Relaxed structures: K2HfNbO6

In K2HfNbO6, one K atom in 8 was replaced by Cs or Ba. All runs used one cell of 40 atoms, in which the atoms and the lattice relaxed.

K2HfNbO6 (Fm-3m), relaxed in r2SCAN:
{"group": "Fm-3m", "cell": {"a": 8.145}, "sites": [["Hf", "4a", 0, 0, 0], ["K", "8c", 0.25, 0.25, 0.25], ["Nb", "4b", 0, 0, 0.5], ["O", "24e", 0, 0, 0.2557]]}

K2HfNbO6 (Fm-3m), relaxed in PBEsol:
{"group": "Fm-3m", "cell": {"a": 8.125}, "sites": [["Hf", "4a", 0, 0, 0], ["K", "8c", 0.25, 0.25, 0.25], ["Nb", "4b", 0, 0, 0.5], ["O", "24e", 0, 0, 0.2557]]}

K2HfNbO6 (Fm-3m), relaxed in HISS:
{"group": "Fm-3m", "cell": {"a": 8.103}, "sites": [["Hf", "4a", 0, 0, 0], ["K", "8c", 0.25, 0.25, 0.25], ["Nb", "4b", 0, 0, 0.5], ["O", "24e", 0, 0, 0.2566]]}

K2HfNbO6 (Fm-3m), relaxed in HSE06:
{"group": "Fm-3m", "cell": {"a": 8.135}, "sites": [["Hf", "4a", 0, 0, 0], ["K", "8c", 0.25, 0.25, 0.25], ["Nb", "4b", 0, 0, 0.5], ["O", "24e", 0, 0, 0.2565]]}

Cs substituting for K in K2HfNbO6 (Fm-3m), 1 in 8, relaxed in r2SCAN:
{"group": "P-43m", "cell": {"a": 8.174}, "sites": [["Cs", "1b", 0.5, 0.5, 0.5], ["Hf", "4e", 0.2493, 0.2493, 0.7507], ["K", "1a", 0, 0, 0], ["K", "3c", 0, 0.5, 0.5], ["K", "3d", 0, 0, 0.5], ["Nb", "4e", 0.2482, 0.2482, 0.2482], ["O", "12i", 0.0049, 0.2479, 0.2479], ["O", "12i", 0.2449, 0.2449, 0.4932]]}

Cs substituting for K in K2HfNbO6 (Fm-3m), 1 in 8, relaxed in PBEsol:
{"group": "P-43m", "cell": {"a": 8.151}, "sites": [["Cs", "1b", 0.5, 0.5, 0.5], ["Hf", "4e", 0.2496, 0.2496, 0.7504], ["K", "1a", 0, 0, 0], ["K", "3c", 0, 0.5, 0.5], ["K", "3d", 0, 0, 0.5], ["Nb", "4e", 0.2482, 0.2482, 0.2482], ["O", "12i", 0.0049, 0.248, 0.248], ["O", "12i", 0.2452, 0.2452, 0.4932]]}

Cs substituting for K in K2HfNbO6 (Fm-3m), 1 in 8, relaxed in HISS:
{"group": "P-43m", "cell": {"a": 8.131}, "sites": [["Cs", "1b", 0.5, 0.5, 0.5], ["Hf", "4e", 0.2495, 0.2495, 0.7505], ["K", "1a", 0, 0, 0], ["K", "3c", 0, 0.5, 0.5], ["K", "3d", 0, 0, 0.5], ["Nb", "4e", 0.2482, 0.2482, 0.2482], ["O", "12i", 0.0058, 0.248, 0.248], ["O", "12i", 0.2451, 0.2451, 0.4922]]}

Cs substituting for K in K2HfNbO6 (Fm-3m), 1 in 8, relaxed in HSE06:
{"group": "P-43m", "cell": {"a": 8.162}, "sites": [["Cs", "1b", 0.5, 0.5, 0.5], ["Hf", "4e", 0.2493, 0.2493, 0.7507], ["K", "1a", 0, 0, 0], ["K", "3c", 0, 0.5, 0.5], ["K", "3d", 0, 0, 0.5], ["Nb", "4e", 0.2484, 0.2484, 0.2484], ["O", "12i", 0.0056, 0.248, 0.248], ["O", "12i", 0.2452, 0.2452, 0.4923]]}

Ba substituting for K in K2HfNbO6 (Fm-3m), 1 in 8, relaxed in r2SCAN:
{"group": "P-43m", "cell": {"a": 8.157}, "sites": [["Ba", "1b", 0.5, 0.5, 0.5], ["Hf", "4e", 0.249, 0.249, 0.751], ["K", "1a", 0, 0, 0], ["K", "3c", 0, 0.5, 0.5], ["K", "3d", 0, 0, 0.5], ["Nb", "4e", 0.2475, 0.2475, 0.2475], ["O", "12i", 0.0061, 0.2505, 0.2505], ["O", "12i", 0.2527, 0.2527, 0.4948]]}

Ba substituting for K in K2HfNbO6 (Fm-3m), 1 in 8, relaxed in PBEsol:
{"group": "P-43m", "cell": {"a": 8.135}, "sites": [["Ba", "1b", 0.5, 0.5, 0.5], ["Hf", "4e", 0.2491, 0.2491, 0.7509], ["K", "1a", 0, 0, 0], ["K", "3c", 0, 0.5, 0.5], ["K", "3d", 0, 0, 0.5], ["Nb", "4e", 0.2479, 0.2479, 0.2479], ["O", "12i", 0.0061, 0.2508, 0.2508], ["O", "12i", 0.2532, 0.2532, 0.4948]]}

Ba substituting for K in K2HfNbO6 (Fm-3m), 1 in 8, relaxed in HISS:
{"group": "P-43m", "cell": {"a": 8.116}, "sites": [["Ba", "1b", 0.5, 0.5, 0.5], ["Hf", "4e", 0.249, 0.249, 0.751], ["K", "1a", 0, 0, 0], ["K", "3c", 0, 0.5, 0.5], ["K", "3d", 0, 0, 0.5], ["Nb", "4e", 0.2473, 0.2473, 0.2473], ["O", "12i", 0.0071, 0.2507, 0.2507], ["O", "12i", 0.2532, 0.2532, 0.494]]}

Ba substituting for K in K2HfNbO6 (Fm-3m), 1 in 8, relaxed in HSE06:
{"group": "P-43m", "cell": {"a": 8.146}, "sites": [["Ba", "1b", 0.5, 0.5, 0.5], ["Hf", "4e", 0.2492, 0.2492, 0.7508], ["K", "1a", 0, 0, 0], ["K", "3c", 0, 0.5, 0.5], ["K", "3d", 0, 0, 0.5], ["Nb", "4e", 0.2472, 0.2472, 0.2472], ["O", "12i", 0.007, 0.2507, 0.2507], ["O", "12i", 0.2532, 0.2532, 0.4943]]}
